Relaxed structures: W2STe3

In W2STe3, one W atom in 12 (next to 6 Te) was replaced by Cr, Mo or Ta. All runs used one cell of 36 atoms, in which the atoms and the lattice relaxed.

W2STe3 (P-3m1), relaxed in vdW-DF3-opt2 (Quantum ESPRESSO):
{"group": "P-3m1", "cell": {"a": 3.442, "c": 27.5}, "sites": [["S", "2d", "1/3", "2/3", 0.0544], ["Te", "2d", "1/3", "2/3", 0.1755], ["Te", "2d", "1/3", "2/3", 0.5628], ["Te", "2d", "1/3", "2/3", 0.698], ["W", "2d", "1/3", "2/3", 0.3696], ["W", "2d", "1/3", "2/3", 0.8928]]}

Cr substituting for W (next to 6 Te) in W2STe3 (P-3m1), 1 in 12, relaxed in r2SCAN+rVV10 (our DFT code):
{"group": "P31m", "cell": {"a": 5.949, "c": 27.59}, "sites": [["Cr", "1a", 0, 0, 0.6304], ["S", "1a", 0, 0, 0.9443], ["S", "2b", "1/3", "2/3", 0.9443], ["S", "3c", 0, 0.6667, 0.055], ["Te", "1a", 0, 0, 0.3038], ["Te", "1a", 0, 0, 0.4367], ["Te", "1a", 0, 0, 0.8246], ["Te", "2b", "1/3", "2/3", 0.3034], ["Te", "2b", "1/3", "2/3", 0.4372], ["Te", "2b", "1/3", "2/3", 0.8244], ["Te", "3c", 0, 0.6667, 0.1748], ["Te", "3c", 0, 0.677, 0.6953], ["Te", "3c", 0, 0.677, 0.5654], ["W", "1a", 0, 0, 0.1074], ["W", "2b", "1/3", "2/3", 0.1074], ["W", "2b", "1/3", "2/3", 0.6304], ["W", "3c", 0, 0.6652, 0.3703], ["W", "3c", 0, 0.6665, 0.892]]}

Cr substituting for W (next to 6 Te) in W2STe3 (P-3m1), 1 in 12, relaxed in rVV10 (our DFT code):
{"group": "P31m", "cell": {"a": 6.046, "c": 27.661}, "sites": [["Cr", "1a", 0, 0, 0.6308], ["S", "1a", 0, 0, 0.9453], ["S", "2b", "1/3", "2/3", 0.9454], ["S", "3c", 0, 0.6666, 0.0539], ["Te", "1a", 0, 0, 0.3036], ["Te", "1a", 0, 0, 0.4363], ["Te", "1a", 0, 0, 0.8243], ["Te", "2b", "1/3", "2/3", 0.3017], ["Te", "2b", "1/3", "2/3", 0.4385], ["Te", "2b", "1/3", "2/3", 0.8241], ["Te", "3c", 0, 0.6669, 0.1751], ["Te", "3c", 0, 0.6766, 0.6966], ["Te", "3c", 0, 0.6767, 0.5648], ["W", "1a", 0, 0, 0.1065], ["W", "2b", "1/3", "2/3", 0.1066], ["W", "2b", "1/3", "2/3", 0.6307], ["W", "3c", 0, 0.6599, 0.37], ["W", "3c", 0, 0.6665, 0.8927]]}

Mo substituting for W (next to 6 Te) in W2STe3 (P-3m1), 1 in 12, relaxed in r2SCAN+rVV10 (our DFT code):
{"group": "P31m", "cell": {"a": 5.956, "c": 27.679}, "sites": [["Mo", "1a", 0, 0, 0.3697], ["S", "1a", 0, 0, 0.0555], ["S", "2b", "1/3", "2/3", 0.0555], ["S", "3c", 0, 0.3333, 0.9446], ["Te", "1a", 0, 0, 0.1748], ["Te", "1a", 0, 0, 0.5638], ["Te", "1a", 0, 0, 0.6967], ["Te", "2b", "1/3", "2/3", 0.1748], ["Te", "2b", "1/3", "2/3", 0.5637], ["Te", "2b", "1/3", "2/3", 0.6967], ["Te", "3c", 0, 0.3326, 0.4361], ["Te", "3c", 0, 0.3326, 0.3033], ["Te", "3c", 0, 0.3333, 0.8252], ["W", "1a", 0, 0, 0.8924], ["W", "2b", "1/3", "2/3", 0.3697], ["W", "2b", "1/3", "2/3", 0.8924], ["W", "3c", 0, 0.3334, 0.1077], ["W", "3c", 0, 0.3335, 0.6302]]}

Mo substituting for W (next to 6 Te) in W2STe3 (P-3m1), 1 in 12, relaxed in rVV10 (our DFT code):
{"group": "P31m", "cell": {"a": 6.052, "c": 27.715}, "sites": [["Mo", "1a", 0, 0, 0.6306], ["S", "1a", 0, 0, 0.9457], ["S", "2b", "1/3", "2/3", 0.9457], ["S", "3c", 0, 0.6667, 0.0542], ["Te", "1a", 0, 0, 0.302], ["Te", "1a", 0, 0, 0.437], ["Te", "1a", 0, 0, 0.8248], ["Te", "2b", "1/3", "2/3", 0.3019], ["Te", "2b", "1/3", "2/3", 0.4371], ["Te", "2b", "1/3", "2/3", 0.8247], ["Te", "3c", 0, 0.6667, 0.1752], ["Te", "3c", 0, 0.6674, 0.698], ["Te", "3c", 0, 0.6674, 0.5631], ["W", "1a", 0, 0, 0.1069], ["W", "2b", "1/3", "2/3", 0.1069], ["W", "2b", "1/3", "2/3", 0.6306], ["W", "3c", 0, 0.6664, 0.3695], ["W", "3c", 0, 0.6666, 0.8931]]}

Mo substituting for W (next to 6 Te) in W2STe3 (P-3m1), 1 in 12, relaxed in vdW-DF3-opt2 (Quantum ESPRESSO):
{"group": "P31m", "cell": {"a": 5.962, "c": 27.511}, "sites": [["Mo", "1a", 0, 0, 0.6306], ["S", "1a", 0, 0, 0.9457], ["S", "2b", "1/3", "2/3", 0.9457], ["S", "3c", 0, 0.6667, 0.0542], ["Te", "1a", 0, 0, 0.302], ["Te", "1a", 0, 0, 0.437], ["Te", "1a", 0, 0, 0.8246], ["Te", "2b", "1/3", "2/3", 0.3019], ["Te", "2b", "1/3", "2/3", 0.4371], ["Te", "2b", "1/3", "2/3", 0.8246], ["Te", "3c", 0, 0.6667, 0.1753], ["Te", "3c", 0, 0.6675, 0.698], ["Te", "3c", 0, 0.6675, 0.5631], ["W", "1a", 0, 0, 0.107], ["W", "2b", "1/3", "2/3", 0.107], ["W", "2b", "1/3", "2/3", 0.6305], ["W", "3c", 0, 0.6663, 0.3695], ["W", "3c", 0, 0.6666, 0.8929]]}

Ta substituting for W (next to 6 Te) in W2STe3 (P-3m1), 1 in 12, spin-polarized, relaxed in r2SCAN+rVV10 (our DFT code):
{"group": "P31m", "cell": {"a": 5.974, "c": 27.622}, "sites": [["S", "1a", 0, 0, 0.0548], ["S", "2b", "1/3", "2/3", 0.0548], ["S", "3c", 0, 0.3333, 0.9449], ["Ta", "1a", 0, 0, 0.3695], ["Te", "1a", 0, 0, 0.1741], ["Te", "1a", 0, 0, 0.5641], ["Te", "1a", 0, 0, 0.6973], ["Te", "2b", "1/3", "2/3", 0.174], ["Te", "2b", "1/3", "2/3", 0.5644], ["Te", "2b", "1/3", "2/3", 0.6972], ["Te", "3c", 0, 0.3333, 0.8257], ["Te", "3c", 0, 0.3381, 0.3022], ["Te", "3c", 0, 0.3382, 0.4368], ["W", "1a", 0, 0, 0.8929], ["W", "2b", "1/3", "2/3", 0.3695], ["W", "2b", "1/3", "2/3", 0.893], ["W", "3c", 0, 0.3329, 0.6308], ["W", "3c", 0, 0.3333, 0.1067]]}

Ta substituting for W (next to 6 Te) in W2STe3 (P-3m1), 1 in 12, spin-polarized, relaxed in rVV10 (our DFT code):
{"group": "P31m", "cell": {"a": 6.071, "c": 27.666}, "sites": [["S", "1a", 0, 0, 0.946], ["S", "2b", "1/3", "2/3", 0.946], ["S", "3c", 0, 0.6667, 0.0541], ["Ta", "1a", 0, 0, 0.6307], ["Te", "1a", 0, 0, 0.3016], ["Te", "1a", 0, 0, 0.437], ["Te", "1a", 0, 0, 0.8251], ["Te", "2b", "1/3", "2/3", 0.3018], ["Te", "2b", "1/3", "2/3", 0.4367], ["Te", "2b", "1/3", "2/3", 0.8252], ["Te", "3c", 0, 0.6622, 0.5624], ["Te", "3c", 0, 0.6622, 0.699], ["Te", "3c", 0, 0.6667, 0.1749], ["W", "1a", 0, 0, 0.1065], ["W", "2b", "1/3", "2/3", 0.1065], ["W", "2b", "1/3", "2/3", 0.6307], ["W", "3c", 0, 0.6667, 0.8936], ["W", "3c", 0, 0.6672, 0.3692]]}
